Relaxed structures: HfTi6SiC4

One point defect at a time was put into HfTi6SiC4: C vacancy (site 2 of 2); Ti vacancy (site 2 of 3); Ti vacancy (site 3 of 3). The perfect cell has 48 atoms. Its lattice was held, and the atoms relaxed.

A neutral C vacancy (site 2 of 2) in HfTi6SiC4 (P-6m2), 48-atom cell, relaxed in r2SCAN:
{"group": "P3m1", "cell": {"a": 6.143, "c": 18.831}, "sites": [["C", "1a", 0, 0, 0.3035], ["C", "1b", "1/3", "2/3", 0.1666], ["C", "1b", "1/3", "2/3", 0.833], ["C", "3d", 0, 0.5, 0.3035], ["C", "3d", 0.0008, 0.5004, 0.6969], ["C", "3d", 0.3321, 0.1661, 0.8324], ["C", "3d", 0.3337, 0.1669, 0.1667], ["Hf", "1c", "2/3", "1/3", 0.5027], ["Hf", "3d", 0.1666, 0.3332, 0.5016], ["Si", "1c", "2/3", "1/3", 0.0004], ["Si", "3d", 0.1639, 0.3279, 0.9999], ["Ti", "1a", 0, 0, 0.1088], ["Ti", "1a", 0, 0, 0.8906], ["Ti", "1b", "1/3", "2/3", 0.3621], ["Ti", "1b", "1/3", "2/3", 0.6381], ["Ti", "1c", "2/3", "1/3", 0.235], ["Ti", "1c", "2/3", "1/3", 0.7644], ["Ti", "3d", 0.0002, 0.5001, 0.1081], ["Ti", "3d", 0.1669, 0.3337, 0.2349], ["Ti", "3d", 0.1724, 0.3449, 0.7667], ["Ti", "3d", 0.3325, 0.1663, 0.3616], ["Ti", "3d", 0.346, 0.173, 0.6344], ["Ti", "3d", 0.5011, 0.0023, 0.8928]]}

A neutral C vacancy (site 2 of 2) in HfTi6SiC4 (P-6m2), 48-atom cell, relaxed in PBEsol:
{"group": "P3m1", "cell": {"a": 6.092, "c": 18.689}, "sites": [["C", "1b", "1/3", "2/3", 0.3039], ["C", "1c", "2/3", "1/3", 0.1674], ["C", "1c", "2/3", "1/3", 0.8323], ["C", "3d", 0.1665, 0.333, 0.1675], ["C", "3d", 0.1673, 0.3345, 0.8316], ["C", "3d", 0.3333, 0.1667, 0.304], ["C", "3d", 0.3342, 0.1671, 0.6962], ["Hf", "1a", 0, 0, 0.5029], ["Hf", "3d", 0.0009, 0.5004, 0.5014], ["Si", "1a", 0, 0, 0.0004], ["Si", "3d", 0.004, 0.502, 0.9999], ["Ti", "1a", 0, 0, 0.2354], ["Ti", "1a", 0, 0, 0.7641], ["Ti", "1b", "1/3", "2/3", 0.1091], ["Ti", "1b", "1/3", "2/3", 0.8904], ["Ti", "1c", "2/3", "1/3", 0.3626], ["Ti", "1c", "2/3", "1/3", 0.6373], ["Ti", "3d", 0.1611, 0.3223, 0.6341], ["Ti", "3d", 0.167, 0.3341, 0.3622], ["Ti", "3d", 0.3313, 0.1656, 0.8923], ["Ti", "3d", 0.3335, 0.1668, 0.1085], ["Ti", "3d", 0.5002, 0.0003, 0.2353], ["Ti", "3d", 0.5055, 0.011, 0.7661]]}

A neutral Ti vacancy (site 2 of 3) in HfTi6SiC4 (P-6m2), 48-atom cell, relaxed in r2SCAN:
{"group": "P3m1", "cell": {"a": 6.143, "c": 18.831}, "sites": [["C", "1a", 0, 0, 0.1659], ["C", "1a", 0, 0, 0.8323], ["C", "1c", "2/3", "1/3", 0.3018], ["C", "1c", "2/3", "1/3", 0.6959], ["C", "3d", 0.0002, 0.5001, 0.1662], ["C", "3d", 0.1666, 0.3332, 0.3027], ["C", "3d", 0.1713, 0.3426, 0.6985], ["C", "3d", 0.5002, 0.0003, 0.8342], ["Hf", "1b", "1/3", "2/3", 0.4986], ["Hf", "3d", 0.3407, 0.1704, 0.4977], ["Si", "1b", "1/3", "2/3", 0.9998], ["Si", "3d", 0.3363, 0.1681, 0.9998], ["Ti", "1a", 0, 0, 0.3622], ["Ti", "1b", "1/3", "2/3", 0.2347], ["Ti", "1b", "1/3", "2/3", 0.7677], ["Ti", "1c", "2/3", "1/3", 0.1082], ["Ti", "1c", "2/3", "1/3", 0.8912], ["Ti", "3d", 0.0104, 0.5052, 0.6415], ["Ti", "3d", 0.166, 0.332, 0.8929], ["Ti", "3d", 0.1668, 0.3336, 0.1077], ["Ti", "3d", 0.3273, 0.1636, 0.764], ["Ti", "3d", 0.3328, 0.1664, 0.2345], ["Ti", "3d", 0.5014, 0.0027, 0.3616]]}

A neutral Ti vacancy (site 2 of 3) in HfTi6SiC4 (P-6m2), 48-atom cell, relaxed in PBEsol:
{"group": "P3m1", "cell": {"a": 6.092, "c": 18.689}, "sites": [["C", "1a", 0, 0, 0.1667], ["C", "1a", 0, 0, 0.8317], ["C", "1c", "2/3", "1/3", 0.3024], ["C", "1c", "2/3", "1/3", 0.6961], ["C", "3d", 0.0003, 0.5001, 0.167], ["C", "3d", 0.1665, 0.333, 0.3034], ["C", "3d", 0.1702, 0.3404, 0.6974], ["C", "3d", 0.5001, 0.0001, 0.8332], ["Hf", "1b", "1/3", "2/3", 0.4978], ["Hf", "3d", 0.3415, 0.1708, 0.4987], ["Si", "1b", "1/3", "2/3", 0.9998], ["Si", "3d", 0.336, 0.168, 0.9998], ["Ti", "1a", 0, 0, 0.3627], ["Ti", "1b", "1/3", "2/3", 0.235], ["Ti", "1b", "1/3", "2/3", 0.7668], ["Ti", "1c", "2/3", "1/3", 0.1085], ["Ti", "1c", "2/3", "1/3", 0.8909], ["Ti", "3d", 0.0082, 0.5041, 0.6406], ["Ti", "3d", 0.1661, 0.3321, 0.8923], ["Ti", "3d", 0.1668, 0.3335, 0.1081], ["Ti", "3d", 0.328, 0.164, 0.7638], ["Ti", "3d", 0.3328, 0.1664, 0.2349], ["Ti", "3d", 0.5011, 0.0023, 0.3619]]}

A neutral Ti vacancy (site 3 of 3) in HfTi6SiC4 (P-6m2), 48-atom cell, relaxed in r2SCAN:
{"group": "P3m1", "cell": {"a": 6.143, "c": 18.831}, "sites": [["C", "1b", "1/3", "2/3", 0.3015], ["C", "1b", "1/3", "2/3", 0.6975], ["C", "1c", "2/3", "1/3", 0.1686], ["C", "1c", "2/3", "1/3", 0.8329], ["C", "3d", 0.1673, 0.3346, 0.8341], ["C", "3d", 0.173, 0.346, 0.1632], ["C", "3d", 0.3329, 0.1664, 0.6974], ["C", "3d", 0.3471, 0.1735, 0.3069], ["Hf", "1a", 0, 0, 0.4992], ["Hf", "3d", 0.0002, 0.5001, 0.5029], ["Si", "1a", 0, 0, 0.0004], ["Si", "3d", 0.5108, 0.0217, 0], ["Ti", "1a", 0, 0, 0.765], ["Ti", "1b", "1/3", "2/3", 0.104], ["Ti", "1b", "1/3", "2/3", 0.8941], ["Ti", "1c", "2/3", "1/3", 0.3632], ["Ti", "1c", "2/3", "1/3", 0.6383], ["Ti", "3d", 0.0007, 0.5003, 0.7653], ["Ti", "3d", 0.0008, 0.5004, 0.2334], ["Ti", "3d", 0.1625, 0.325, 0.3564], ["Ti", "3d", 0.1672, 0.3343, 0.638], ["Ti", "3d", 0.3275, 0.1637, 0.111], ["Ti", "3d", 0.3335, 0.1668, 0.8913]]}

A neutral Ti vacancy (site 3 of 3) in HfTi6SiC4 (P-6m2), 48-atom cell, relaxed in PBEsol:
{"group": "P3m1", "cell": {"a": 6.092, "c": 18.689}, "sites": [["C", "1b", "1/3", "2/3", 0.3019], ["C", "1b", "1/3", "2/3", 0.6969], ["C", "1c", "2/3", "1/3", 0.1688], ["C", "1c", "2/3", "1/3", 0.8325], ["C", "3d", 0.1671, 0.3343, 0.8333], ["C", "3d", 0.172, 0.344, 0.1646], ["C", "3d", 0.3331, 0.1665, 0.6968], ["C", "3d", 0.3457, 0.1729, 0.3068], ["Hf", "1a", 0, 0, 0.4995], ["Hf", "3d", 0.0003, 0.5002, 0.5021], ["Si", "1a", 0, 0, 0.0006], ["Si", "3d", 0.5074, 0.0148, 0.0002], ["Ti", "1a", 0, 0, 0.7649], ["Ti", "1b", "1/3", "2/3", 0.1053], ["Ti", "1b", "1/3", "2/3", 0.8932], ["Ti", "1c", "2/3", "1/3", 0.3636], ["Ti", "1c", "2/3", "1/3", 0.6379], ["Ti", "3d", 0.0004, 0.5002, 0.234], ["Ti", "3d", 0.0005, 0.5003, 0.765], ["Ti", "3d", 0.1631, 0.3261, 0.3572], ["Ti", "3d", 0.1669, 0.3339, 0.6377], ["Ti", "3d", 0.3279, 0.1639, 0.1111], ["Ti", "3d", 0.3335, 0.1667, 0.8912]]}
